Relaxed structures: GeSiO4

In GeSiO4, every Ge atom was replaced by Zr or Sn. Each began in the structure of GeSiO4, and the atoms and the lattice relaxed within its symmetry.

ZrSiO4 (P-421m), relaxed in PBEsol (VASP):
{"group": "P-42_1m", "cell": {"a": 4.501, "c": 6.022}, "sites": [["O", "4e", 0.1807, 0.6807, 0.8361], ["O", "4e", 0.2038, 0.7038, 0.4], ["Si", "2c", 0, 0.5, 0.61], ["Zr", "2c", 0, 0.5, 0.1333]]}

ZrSiO4 (P-421m), held on the lattice of GeSiO4, relaxed in PBEsol (VASP):
{"group": "P-42_1m", "cell": {"a": 4.305, "c": 5.581}, "sites": [["O", "4e", 0.1849, 0.6849, 0.8306], ["O", "4e", 0.212, 0.712, 0.397], ["Si", "2c", 0, 0.5, 0.6039], ["Zr", "2c", 0, 0.5, 0.1245]]}
